Computed properties of PdNi2B (Cmcm)

This crystal was built from PtNi2B (Cmcm) by replacing Pt by Pd.

r2SCAN: meta-GGA DFT, gave the structure
HSE06: hybrid DFT, relaxed for itself
PBEsol: plane-wave DFT, relaxed for itself
HSE12+SOC: hybrid DFT, relaxed for itself

Computing times, on virtual CPUs of a shared AMD EPYC server
Method | k-points | One run
r2SCAN | 15×15×6 | 2.5 min on 1 CPU
PBEsol | 15×15×6 | 83 s on 1 CPU
HSE12+SOC | 12×12×5 | 2.8 min on 16 CPUs
HSE06 | 12×12×5 | 91 s on 8 CPUs
PBEsol+DMFT (w2dynamics) | 12×12×6 | not given
One run is the wall time to compute the 8-atom cell from scratch, at fixed geometry with those k-points, plus any analysis of its bands, orbitals and charges, which differs between methods. DMFT's k-points and times are for primitive cells, which can have fewer atoms, and one run covers its bands and all the iterations of its loop.

The properties listed below are for a state with no moment on Ni. HSE06 tends to make a metal's bands too wide and its moments too large, so a GGA is often nearer to measurement. HSE12+SOC tends to make a metal's bands too wide and its moments too large, so a GGA is often nearer to measurement. HSE12 is a refit of the screened hybrid HSE06, with more exact exchange. The density of states is a broadened average over interpolated bands, and can be 20% or more from the value at the Fermi level itself.

The crystal is orthorhombic (Cmcm). Its primitive cell in POSCAR format:
PdNi2B
1.0
1.4809 -4.1594 0
1.4809 4.1594 0
0 0 6.6649
B Ni Pd
2 4 2
Direct
0.275 0.725 0.25
0.725 0.275 0.75
0.8532 0.1468 0.0658
0.1468 0.8532 0.9342
0.1468 0.8532 0.5658
0.8532 0.1468 0.4342
0.569 0.431 0.25
0.431 0.569 0.75

At 0 K, PBEsol finds no imaginary vibration at the zone centre.

Property | r2SCAN | HSE06 | PBEsol | HSE12+SOC
Formation energy (eV/atom) | −0.204 | −0.195 | −0.262 | n/a
Volume per atom (Å³) | 10.26 | 10.29 | 10.14 | 10.25
Bulk modulus (GPa) | 226 | n/a | 237 | n/a
Density of states within 0.4 eV of E_F (states/eV per atom) | 0.68 | 0.35 | 0.73 | 0.30
Shear modulus (GPa) | 63 | n/a | 63 | n/a
Debye temperature from elasticity (K) | 397 | n/a | 398 | n/a

It has no band gap in r2SCAN, and the states at the Fermi level are mainly Ni d. It has none in HSE12+SOC or HSE06 either. Dynamical mean-field theory (PBEsol+DMFT in w2dynamics; U = 8.5 eV and J = 0.93 eV on Ni d; U = 5.1 eV and J = 0.7 eV on Pd d) describes the paramagnet at 600 K. Such results depend on U and J. The paramagnet is a Fermi liquid. It has a mass enhancement of 1.4 and no large unscreened d moment.